Relaxed structures: Ag7Cu

Biaxial strain was applied to Ag7Cu in the (0001) plane. Positive strain is tensile. Indices refer to the conventional cell of the ordered crystal (R-3m). On the cubic axes of the simpler crystal in which Cu and Ag aren't told apart, (0001) is of the type {111}. The atoms and the rest of the lattice relaxed, so that the only stress is the imposed one.

Ag7Cu (R-3m), relaxed in PBEsol (VASP):
{"group": "R-3m", "cell": {"a": 2.848, "c": 54.81}, "sites": [["Ag", "3b", 0, 0, 0.5], ["Ag", "6c", 0, 0, 0.1239], ["Ag", "6c", 0, 0, 0.2522], ["Ag", "6c", 0, 0, 0.3715], ["Cu", "3a", 0, 0, 0]]}

Ag7Cu (R-3m), -1% biaxial strain in the (0001) plane, relaxed in r2SCAN (VASP):
{"group": "R-3m", "cell": {"a": 2.856, "c": 55.946}, "sites": [["Ag", "3b", 0, 0, 0.5], ["Ag", "6c", 0, 0, 0.1238], ["Ag", "6c", 0, 0, 0.2524], ["Ag", "6c", 0, 0, 0.3713], ["Cu", "3a", 0, 0, 0]]}

Ag7Cu (R-3m), -1% biaxial strain in the (0001) plane, relaxed in PBEsol (VASP):
{"group": "R-3m", "cell": {"a": 2.819, "c": 55.297}, "sites": [["Ag", "3b", 0, 0, 0.5], ["Ag", "6c", 0, 0, 0.1239], ["Ag", "6c", 0, 0, 0.2522], ["Ag", "6c", 0, 0, 0.3715], ["Cu", "3a", 0, 0, 0]]}

Ag7Cu (R-3m), -2% biaxial strain in the (0001) plane, relaxed in r2SCAN (VASP):
{"group": "R-3m", "cell": {"a": 2.827, "c": 56.464}, "sites": [["Ag", "3b", 0, 0, 0.5], ["Ag", "6c", 0, 0, 0.1238], ["Ag", "6c", 0, 0, 0.2524], ["Ag", "6c", 0, 0, 0.3713], ["Cu", "3a", 0, 0, 0]]}

Ag7Cu (R-3m), -2% biaxial strain in the (0001) plane, relaxed in PBEsol (VASP):
{"group": "R-3m", "cell": {"a": 2.791, "c": 55.779}, "sites": [["Ag", "3b", 0, 0, 0.5], ["Ag", "6c", 0, 0, 0.1239], ["Ag", "6c", 0, 0, 0.2522], ["Ag", "6c", 0, 0, 0.3715], ["Cu", "3a", 0, 0, 0]]}

Ag7Cu (R-3m), -3% biaxial strain in the (0001) plane, relaxed in r2SCAN (VASP):
{"group": "R-3m", "cell": {"a": 2.798, "c": 56.97}, "sites": [["Ag", "3b", 0, 0, 0.5], ["Ag", "6c", 0, 0, 0.1238], ["Ag", "6c", 0, 0, 0.2524], ["Ag", "6c", 0, 0, 0.3712], ["Cu", "3a", 0, 0, 0]]}

Ag7Cu (R-3m), -3% biaxial strain in the (0001) plane, relaxed in PBEsol (VASP):
{"group": "R-3m", "cell": {"a": 2.762, "c": 56.267}, "sites": [["Ag", "3b", 0, 0, 0.5], ["Ag", "6c", 0, 0, 0.1239], ["Ag", "6c", 0, 0, 0.2522], ["Ag", "6c", 0, 0, 0.3715], ["Cu", "3a", 0, 0, 0]]}

Ag7Cu (R-3m), -3% biaxial strain in the (0001) plane, other dimensions held, relaxed in r2SCAN (VASP):
{"group": "R-3m", "cell": {"a": 2.798, "c": 55.446}, "sites": [["Ag", "3b", 0, 0, 0.5], ["Ag", "6c", 0, 0, 0.1239], ["Ag", "6c", 0, 0, 0.2523], ["Ag", "6c", 0, 0, 0.3714], ["Cu", "3a", 0, 0, 0]]}

Ag7Cu (R-3m), -3% biaxial strain in the (0001) plane, other dimensions held, relaxed in PBEsol (VASP):
{"group": "R-3m", "cell": {"a": 2.762, "c": 54.809}, "sites": [["Ag", "3b", 0, 0, 0.5], ["Ag", "6c", 0, 0, 0.1239], ["Ag", "6c", 0, 0, 0.2522], ["Ag", "6c", 0, 0, 0.3716], ["Cu", "3a", 0, 0, 0]]}
